Relaxed structures: Pt

In pure Pt, one Pt atom in 27 was replaced by Cu, Ru or Pd. All runs used one cell of 27 atoms, in which the atoms and the lattice relaxed.

Cu substituting for Pt in Pt (Fm-3m), 1 in 27, relaxed in PBE (VASP):
{"group": "Fm-3m", "cell": {"a": 11.872}, "sites": [["Cu", "4a", 0, 0, 0], ["Pt", "24e", 0, 0, 0.3328], ["Pt", "32f", 0.1667, 0.1667, 0.3333], ["Pt", "48h", 0, 0.1647, 0.1647]]}

Ru substituting for Pt in Pt (Fm-3m), 1 in 27, relaxed in PBE (VASP):
{"group": "Fm-3m", "cell": {"a": 11.885}, "sites": [["Pt", "24e", 0, 0, 0.3335], ["Pt", "32f", 0.1666, 0.1666, 0.3334], ["Pt", "48h", 0, 0.1652, 0.1652], ["Ru", "4a", 0, 0, 0]]}
